Relaxed structures: Fe2SnSi

Hydrostatic pressure was applied to Fe2SnSi. The atoms and the lattice relaxed at each pressure.

Fe2SnSi (P-6m2), spin-polarized, relaxed in PBEsol (GPAW):
{"group": "P-6m2", "cell": {"a": 5.102, "c": 7.798}, "sites": [["Fe", "6n", 0.1707, 0.3414, 0.2379], ["Si", "1a", 0, 0, 0], ["Si", "1c", "1/3", "2/3", 0], ["Si", "1d", "1/3", "2/3", 0.5], ["Sn", "1b", 0, 0, 0.5], ["Sn", "2i", "2/3", "1/3", 0.2393]]}

Fe2SnSi (P-6m2), at 3 GPa, spin-polarized, relaxed in PBEsol (GPAW):
{"group": "P-6m2", "cell": {"a": 5.078, "c": 7.735}, "sites": [["Fe", "6n", 0.1706, 0.3413, 0.238], ["Si", "1a", 0, 0, 0], ["Si", "1c", "1/3", "2/3", 0], ["Si", "1d", "1/3", "2/3", 0.5], ["Sn", "1b", 0, 0, 0.5], ["Sn", "2i", "2/3", "1/3", 0.2399]]}

Fe2SnSi (P-6m2), at 6 GPa, spin-polarized, relaxed in PBEsol (GPAW):
{"group": "P-6m2", "cell": {"a": 5.054, "c": 7.678}, "sites": [["Fe", "6n", 0.1706, 0.3412, 0.2381], ["Si", "1a", 0, 0, 0], ["Si", "1c", "1/3", "2/3", 0], ["Si", "1d", "1/3", "2/3", 0.5], ["Sn", "1b", 0, 0, 0.5], ["Sn", "2i", "2/3", "1/3", 0.2399]]}

Fe2SnSi (P-6m2), at 9 GPa, spin-polarized, relaxed in PBEsol (GPAW):
{"group": "P-6m2", "cell": {"a": 5.032, "c": 7.632}, "sites": [["Fe", "6n", 0.1705, 0.3411, 0.2382], ["Si", "1a", 0, 0, 0], ["Si", "1c", "1/3", "2/3", 0], ["Si", "1d", "1/3", "2/3", 0.5], ["Sn", "1b", 0, 0, 0.5], ["Sn", "2i", "2/3", "1/3", 0.2409]]}
